Relaxed structures: HfSiTe

In HfSiTe, every Te atom was replaced by O or Se. Each began in the structure of HfSiTe, and the atoms and the lattice relaxed within its symmetry.

HfSiO (P4/nmm), relaxed in PBE+D3(BJ) (VASP):
{"group": "P4/nmm", "origin": 2, "cell": {"a": 3.267, "c": 7.179}, "sites": [["Hf", "2c", 0.25, 0.25, 0.693], ["O", "2c", 0.25, 0.25, 0.3904], ["Si", "2a", 0.25, 0.75, 0]]}

HfSiSe (P4/nmm), held on the lattice of HfSiTe, relaxed in PBE+D3(BJ) (VASP):
{"group": "P4/nmm", "origin": 2, "cell": {"a": 3.648, "c": 9.359}, "sites": [["Hf", "2c", 0.25, 0.25, 0.7737], ["Se", "2c", 0.25, 0.25, 0.3447], ["Si", "2a", 0.25, 0.75, 0]]}
